Relaxed structures: Pt2ZnGa2

The amount of Ag in Pt2ZnGa2 was varied, by putting it in place of one Pt atom in cells of 45, 30 and 15 atoms. In each cell the atoms and the lattice relaxed.

Pt2ZnGa2 (P-3m1), relaxed in rVV10 (VASP):
{"group": "P-3m1", "cell": {"a": 4.303, "c": 5.383}, "sites": [["Ga", "2d", "1/3", "2/3", 0.6523], ["Pt", "2d", "1/3", "2/3", 0.179], ["Zn", "1a", 0, 0, 0]]}

Pt2ZnGa2 (P-3m1), relaxed in r2SCAN+SOC (our DFT code):
{"group": "P-3m1", "cell": {"a": 4.227, "c": 5.205}, "sites": [["Ga", "2d", "1/3", "2/3", 0.6502], ["Pt", "2d", "1/3", "2/3", 0.1708], ["Zn", "1a", 0, 0, 0]]}

Pt2ZnGa2 (P-3m1), relaxed in HISS (our DFT code):
{"group": "P-3m1", "cell": {"a": 4.246, "c": 5.15}, "sites": [["Ga", "2d", "1/3", "2/3", 0.6496], ["Pt", "2d", "1/3", "2/3", 0.1672], ["Zn", "1a", 0, 0, 0]]}

Ag substituting for Pt in Pt2ZnGa2 (P-3m1), 5.56% Ag, relaxed in r2SCAN (our DFT code):
{"group": "R3m", "cell": {"a": 12.748, "c": 15.576}, "sites": [["Ag", "3a", 0, 0, 0.7226], ["Ga", "3a", 0, 0, 0.2269], ["Ga", "3a", 0, 0, 0.5593], ["Ga", "3a", 0, 0, 0.8973], ["Ga", "9b", 0.1, 0.55, 0.3274], ["Ga", "9b", 0.1109, 0.2218, 0.994], ["Ga", "9b", 0.111, 0.222, 0.3282], ["Ga", "18c", 0.0001, 0.3321, 0.2265], ["Pt", "3a", 0, 0, 0.0561], ["Pt", "3a", 0, 0, 0.3861], ["Pt", "9b", 0.1095, 0.2191, 0.8325], ["Pt", "9b", 0.1096, 0.2191, 0.5018], ["Pt", "9b", 0.111, 0.2221, 0.1679], ["Pt", "18c", 0.0011, 0.3338, 0.0537], ["Zn", "9b", 0.22, 0.4401, 0.4495], ["Zn", "9b", 0.222, 0.4441, 0.7784], ["Zn", "9b", 0.2222, 0.4443, 0.1104]]}

Ag substituting for Pt in Pt2ZnGa2 (P-3m1), 5.56% Ag, relaxed in PBEsol (our DFT code):
{"group": "R3m", "cell": {"a": 12.704, "c": 15.516}, "sites": [["Ag", "3a", 0, 0, 0.0567], ["Ga", "3a", 0, 0, 0.2306], ["Ga", "3a", 0, 0, 0.5605], ["Ga", "3a", 0, 0, 0.8933], ["Ga", "9b", 0.1012, 0.5506, 0.6606], ["Ga", "9b", 0.1109, 0.2219, 0.3272], ["Ga", "9b", 0.111, 0.222, 0.6613], ["Ga", "18c", 0, 0.3322, 0.5601], ["Pt", "3a", 0, 0, 0.3901], ["Pt", "3a", 0, 0, 0.7203], ["Pt", "9b", 0.1096, 0.2191, 0.8344], ["Pt", "9b", 0.1097, 0.2194, 0.1653], ["Pt", "9b", 0.111, 0.222, 0.5004], ["Pt", "18c", 0.0011, 0.3339, 0.3878], ["Zn", "9b", 0.2202, 0.4405, 0.7825], ["Zn", "9b", 0.222, 0.4439, 0.1115], ["Zn", "9b", 0.2222, 0.4444, 0.4438]]}

Ag substituting for Pt in Pt2ZnGa2 (P-3m1), 5.56% Ag, relaxed in HISS (our DFT code):
{"group": "R3m", "cell": {"a": 12.778, "c": 15.436}, "sites": [["Ag", "3a", 0, 0, 0.7233], ["Ga", "3a", 0, 0, 0.2271], ["Ga", "3a", 0, 0, 0.5584], ["Ga", "3a", 0, 0, 0.8981], ["Ga", "9b", 0.0981, 0.549, 0.3265], ["Ga", "9b", 0.1108, 0.2216, 0.9936], ["Ga", "9b", 0.1111, 0.2221, 0.3278], ["Ga", "18c", 0.0005, 0.3321, 0.2271], ["Pt", "3a", 0, 0, 0.0577], ["Pt", "3a", 0, 0, 0.3868], ["Pt", "9b", 0.1092, 0.2184, 0.5001], ["Pt", "9b", 0.1095, 0.2191, 0.8312], ["Pt", "9b", 0.1109, 0.5555, 0.8332], ["Pt", "18c", 0.0005, 0.3335, 0.0553], ["Zn", "9b", 0.2199, 0.4398, 0.4508], ["Zn", "9b", 0.222, 0.4441, 0.1096], ["Zn", "9b", 0.2222, 0.4443, 0.7787]]}

Ag substituting for Pt in Pt2ZnGa2 (P-3m1), 5.56% Ag, relaxed in HSE06 (our DFT code):
{"group": "R3m", "cell": {"a": 12.824, "c": 15.524}, "sites": [["Ag", "3a", 0, 0, 0.7233], ["Ga", "3a", 0, 0, 0.2271], ["Ga", "3a", 0, 0, 0.5587], ["Ga", "3a", 0, 0, 0.8978], ["Ga", "9b", 0.0988, 0.5494, 0.3268], ["Ga", "9b", 0.1109, 0.2217, 0.9937], ["Ga", "9b", 0.111, 0.2221, 0.328], ["Ga", "18c", 0.0004, 0.332, 0.2269], ["Pt", "3a", 0, 0, 0.0573], ["Pt", "3a", 0, 0, 0.3867], ["Pt", "9b", 0.1093, 0.2186, 0.5005], ["Pt", "9b", 0.1095, 0.219, 0.8314], ["Pt", "9b", 0.1111, 0.5556, 0.8335], ["Pt", "18c", 0.0007, 0.3335, 0.0549], ["Zn", "9b", 0.2199, 0.4398, 0.4504], ["Zn", "9b", 0.2221, 0.4441, 0.1099], ["Zn", "9b", 0.2222, 0.4443, 0.7786]]}

Ag substituting for Pt in Pt2ZnGa2 (P-3m1), 8.33% Ag, relaxed in r2SCAN (our DFT code):
{"group": "P31m", "cell": {"a": 7.389, "c": 10.34}, "sites": [["Ag", "1a", 0, 0, 0.9153], ["Ga", "1a", 0, 0, 0.1801], ["Ga", "1a", 0, 0, 0.6706], ["Ga", "2b", "1/3", "2/3", 0.1724], ["Ga", "2b", "1/3", "2/3", 0.672], ["Ga", "3c", 0, 0.3318, 0.3253], ["Ga", "3c", 0, 0.3512, 0.824], ["Pt", "1a", 0, 0, 0.4184], ["Pt", "2b", "1/3", "2/3", 0.4119], ["Pt", "2b", "1/3", "2/3", 0.9158], ["Pt", "3c", 0, 0.3232, 0.0826], ["Pt", "3c", 0, 0.3345, 0.5842], ["Zn", "3c", 0, 0.6596, 0.0089], ["Zn", "3c", 0, 0.6659, 0.4988]]}

Ag substituting for Pt in Pt2ZnGa2 (P-3m1), 8.33% Ag, relaxed in PBEsol (our DFT code):
{"group": "P31m", "cell": {"a": 7.366, "c": 10.298}, "sites": [["Ag", "1a", 0, 0, 0.0833], ["Ga", "1a", 0, 0, 0.3282], ["Ga", "1a", 0, 0, 0.8201], ["Ga", "2b", "1/3", "2/3", 0.3275], ["Ga", "2b", "1/3", "2/3", 0.8271], ["Ga", "3c", 0, 0.6506, 0.1762], ["Ga", "3c", 0, 0.6679, 0.6751], ["Pt", "1a", 0, 0, 0.5808], ["Pt", "2b", "1/3", "2/3", 0.083], ["Pt", "2b", "1/3", "2/3", 0.5865], ["Pt", "3c", 0, 0.6658, 0.417], ["Pt", "3c", 0, 0.6761, 0.9185], ["Zn", "3c", 0, 0.334, 0.5011], ["Zn", "3c", 0, 0.3398, 0.992]]}

Ag substituting for Pt in Pt2ZnGa2 (P-3m1), 8.33% Ag, relaxed in HISS (our DFT code):
{"group": "P31m", "cell": {"a": 7.403, "c": 10.259}, "sites": [["Ag", "1a", 0, 0, 0.9161], ["Ga", "1a", 0, 0, 0.1807], ["Ga", "1a", 0, 0, 0.6696], ["Ga", "2b", "1/3", "2/3", 0.1736], ["Ga", "2b", "1/3", "2/3", 0.6728], ["Ga", "3c", 0, 0.3312, 0.3244], ["Ga", "3c", 0, 0.3549, 0.8232], ["Pt", "1a", 0, 0, 0.4196], ["Pt", "2b", "1/3", "2/3", 0.4142], ["Pt", "2b", "1/3", "2/3", 0.9183], ["Pt", "3c", 0, 0.3227, 0.0804], ["Pt", "3c", 0, 0.3343, 0.5824], ["Zn", "3c", 0, 0.6592, 0.0099], ["Zn", "3c", 0, 0.666, 0.4985]]}

Ag substituting for Pt in Pt2ZnGa2 (P-3m1), 8.33% Ag, relaxed in HSE06 (our DFT code):
{"group": "P31m", "cell": {"a": 7.432, "c": 10.312}, "sites": [["Ag", "1a", 0, 0, 0.9161], ["Ga", "1a", 0, 0, 0.1803], ["Ga", "1a", 0, 0, 0.67], ["Ga", "2b", "1/3", "2/3", 0.1732], ["Ga", "2b", "1/3", "2/3", 0.6724], ["Ga", "3c", 0, 0.3315, 0.3247], ["Ga", "3c", 0, 0.3536, 0.8235], ["Pt", "1a", 0, 0, 0.4194], ["Pt", "2b", "1/3", "2/3", 0.4137], ["Pt", "2b", "1/3", "2/3", 0.9178], ["Pt", "3c", 0, 0.3229, 0.0808], ["Pt", "3c", 0, 0.3344, 0.5826], ["Zn", "3c", 0, 0.6594, 0.0097], ["Zn", "3c", 0, 0.666, 0.4986]]}

Ag substituting for Pt in Pt2ZnGa2 (P-3m1), 16.7% Ag, relaxed in r2SCAN (our DFT code):
15
Lattice="4.2826 0 5.1752 -2.1413 3.7088 5.1752 -2.1413 -3.7088 5.1752" pbc="T T T"
Zn 0.049 0.02 5.089
Pt 2.141 -1.236 6.002
Ag -2.141 -1.236 6.075
Pt 0 2.473 6.089
Ga 0.117 -2.533 7.007
Ga 2.03 1.165 7.007
Ga -2.147 1.368 7.007
Ga 2.141 -1.236 8.496
Ga -2.141 -1.236 8.617
Ga 0 2.473 8.58
Pt 0.059 -2.41 9.511
Pt 2.166 1.154 9.511
Pt -2.225 1.256 9.511
Zn -0.042 0.033 10.264
Zn 2.134 3.656 10.264

Ag substituting for Pt in Pt2ZnGa2 (P-3m1), 16.7% Ag, relaxed in PBEsol (our DFT code):
15
Lattice="4.2652 0 5.1581 -2.1326 3.6938 5.1581 -2.1326 -3.6938 5.1581" pbc="T T T"
Zn 0.045 0.018 5.083
Ag -2.133 -1.231 6.039
Pt 2.133 -1.231 5.974
Pt 0 2.463 6.053
Ga 0.104 -2.516 6.985
Ga 2.034 1.168 6.985
Ga -2.138 1.348 6.985
Ga 2.133 -1.231 8.468
Ga 0 2.463 8.543
Ga -2.133 -1.231 8.573
Pt 0.054 -2.404 9.488
Pt -2.21 1.249 9.488
Pt 2.156 1.155 9.488
Zn -0.038 0.03 10.241
Zn 2.126 3.646 10.241

Ag substituting for Pt in Pt2ZnGa2 (P-3m1), 16.7% Ag, relaxed in rVV10 (VASP):
15
Lattice="4.3837 0 5.2832 -2.1918 3.7964 5.2832 -2.1918 -3.7964 5.2832" pbc="T T T"
Zn 0.058 0.021 5.194
Pt 2.192 -1.265 6.121
Ag -2.192 -1.265 6.219
Pt 0 2.531 6.242
Ga 0.116 -2.588 7.146
Ga 2.085 1.193 7.146
Ga -2.201 1.394 7.146
Ga 2.192 -1.265 8.666
Ga -2.192 -1.265 8.808
Ga 0 2.531 8.77
Pt 0.074 -2.447 9.7
Pt 2.227 1.16 9.7
Pt -2.301 1.287 9.7
Zn -0.047 0.039 10.477
Zn 2.181 3.736 10.477

Ag substituting for Pt in Pt2ZnGa2 (P-3m1), 16.7% Ag, relaxed in r2SCAN+SOC (our DFT code):
15
Lattice="4.2814 0 5.1673 -2.1407 3.7078 5.1673 -2.1407 -3.7078 5.1673" pbc="T T T"
Zn 0.048 0.019 5.08
Pt 2.141 -1.236 5.985
Ag -2.141 -1.236 6.067
Pt 0 2.472 6.073
Ga 0.123 -2.535 6.999
Ga 2.025 1.161 6.999
Ga -2.147 1.374 6.999
Ga 2.141 -1.236 8.482
Ga -2.141 -1.236 8.603
Ga 0 2.472 8.563
Pt 0.058 -2.409 9.502
Pt 2.166 1.154 9.502
Pt -2.224 1.255 9.502
Zn -0.04 0.032 10.247
Zn 2.133 3.657 10.247

Ag substituting for Pt in Pt2ZnGa2 (P-3m1), 16.7% Ag, relaxed in HISS (our DFT code):
15
Lattice="4.3 0 5.1285 -2.15 3.7239 5.1285 -2.15 -3.7239 5.1285" pbc="T T T"
Zn 0.055 0.017 5.032
Pt 2.15 -1.241 5.914
Ag -2.15 -1.241 6.012
Pt 0 2.483 6.019
Ga 0.145 -2.556 6.951
Ga 2.014 1.152 6.951
Ga -2.159 1.404 6.951
Ga 2.15 -1.241 8.408
Ga 0 2.483 8.495
Ga -2.15 -1.241 8.557
Pt 0.061 -2.408 9.449
Pt 2.184 1.151 9.449
Pt -2.245 1.257 9.449
Zn -0.042 0.039 10.161
Zn 2.138 3.668 10.161

Ag substituting for Pt in Pt2ZnGa2 (P-3m1), 16.7% Ag, relaxed in HSE06 (our DFT code):
15
Lattice="4.3156 0 5.1546 -2.1578 3.7374 5.1546 -2.1578 -3.7374 5.1546" pbc="T T T"
Zn 0.054 0.019 5.06
Ag -2.158 -1.246 6.042
Pt 2.158 -1.246 5.952
Pt 0 2.492 6.052
Ga 0.136 -2.561 6.983
Ga 2.03 1.163 6.983
Ga -2.166 1.398 6.983
Ga 2.158 -1.246 8.456
Ga 0 2.492 8.541
Ga -2.158 -1.246 8.594
Pt 0.062 -2.42 9.493
Pt 2.189 1.156 9.493
Pt -2.251 1.264 9.493
Zn -0.043 0.037 10.214
Zn 2.147 3.681 10.214
